Relaxed structures: VPt2Se5Te

In VPt2Se5Te, every V atom was replaced by Ti, Nb, Mo or Hf. Each began in the structure of VPt2Se5Te, and the atoms and the lattice relaxed within its symmetry.

VPt2Se5Te (P3m1), spin-polarized, unstable to distortion according to a learned potential, relaxed in r2SCAN+rVV10:
{"group": "P3m1", "cell": {"a": 3.702, "c": 16.622}, "sites": [["Pt", "1a", 0, 0, 0.3432], ["Pt", "1a", 0, 0, 0.6618], ["Se", "1b", "1/3", "2/3", 0.4222], ["Se", "1b", "1/3", "2/3", 0.741], ["Se", "1c", "2/3", "1/3", 0.2642], ["Se", "1c", "2/3", "1/3", 0.5832], ["Se", "1c", "2/3", "1/3", 0.9075], ["Te", "1b", "1/3", "2/3", 0.0907], ["V", "1a", 0, 0, 0.9863]]}

TiPt2Se5Te (P3m1), relaxed in r2SCAN+rVV10:
{"group": "P3m1", "cell": {"a": 3.703, "c": 17.212}, "sites": [["Pt", "1a", 0, 0, 0.3483], ["Pt", "1a", 0, 0, 0.6588], ["Se", "1b", "1/3", "2/3", 0.4243], ["Se", "1b", "1/3", "2/3", 0.7353], ["Se", "1c", "2/3", "1/3", 0.2717], ["Se", "1c", "2/3", "1/3", 0.5829], ["Se", "1c", "2/3", "1/3", 0.9046], ["Te", "1b", "1/3", "2/3", 0.0891], ["Ti", "1a", 0, 0, 0.9849]]}

NbPt2Se5Te (P3m1), relaxed in r2SCAN+rVV10:
{"group": "P3m1", "cell": {"a": 3.679, "c": 17.517}, "sites": [["Nb", "1a", 0, 0, 0.9859], ["Pt", "1a", 0, 0, 0.3486], ["Pt", "1a", 0, 0, 0.6594], ["Se", "1b", "1/3", "2/3", 0.4242], ["Se", "1b", "1/3", "2/3", 0.7352], ["Se", "1c", "2/3", "1/3", 0.2727], ["Se", "1c", "2/3", "1/3", 0.5839], ["Se", "1c", "2/3", "1/3", 0.8984], ["Te", "1b", "1/3", "2/3", 0.0917]]}

MoPt2Se5Te (P3m1), unstable to distortion according to a learned potential, relaxed in r2SCAN+rVV10:
{"group": "P3m1", "cell": {"a": 3.645, "c": 17.494}, "sites": [["Mo", "1a", 0, 0, 0.9841], ["Pt", "1a", 0, 0, 0.3457], ["Pt", "1a", 0, 0, 0.6639], ["Se", "1b", "1/3", "2/3", 0.4226], ["Se", "1b", "1/3", "2/3", 0.7408], ["Se", "1c", "2/3", "1/3", 0.2686], ["Se", "1c", "2/3", "1/3", 0.5871], ["Se", "1c", "2/3", "1/3", 0.9002], ["Te", "1b", "1/3", "2/3", 0.087]]}

HfPt2Se5Te (P3m1), held on the lattice of VPt2Se5Te, relaxed in rVV10:
{"group": "P3m1", "cell": {"a": 3.781, "c": 16.521}, "sites": [["Hf", "1a", 0, 0, 0.989], ["Pt", "1a", 0, 0, 0.3499], ["Pt", "1a", 0, 0, 0.6541], ["Se", "1b", "1/3", "2/3", 0.4298], ["Se", "1b", "1/3", "2/3", 0.7346], ["Se", "1c", "2/3", "1/3", 0.2695], ["Se", "1c", "2/3", "1/3", 0.5745], ["Se", "1c", "2/3", "1/3", 0.8951], ["Te", "1b", "1/3", "2/3", 0.1036]]}

HfPt2Se5Te (P3m1), held on the lattice of VPt2Se5Te, relaxed in r2SCAN+rVV10:
{"group": "P3m1", "cell": {"a": 3.703, "c": 16.59}, "sites": [["Hf", "1a", 0, 0, 0.989], ["Pt", "1a", 0, 0, 0.3508], ["Pt", "1a", 0, 0, 0.6532], ["Se", "1b", "1/3", "2/3", 0.4289], ["Se", "1b", "1/3", "2/3", 0.7321], ["Se", "1c", "2/3", "1/3", 0.2721], ["Se", "1c", "2/3", "1/3", 0.5754], ["Se", "1c", "2/3", "1/3", 0.8962], ["Te", "1b", "1/3", "2/3", 0.1022]]}
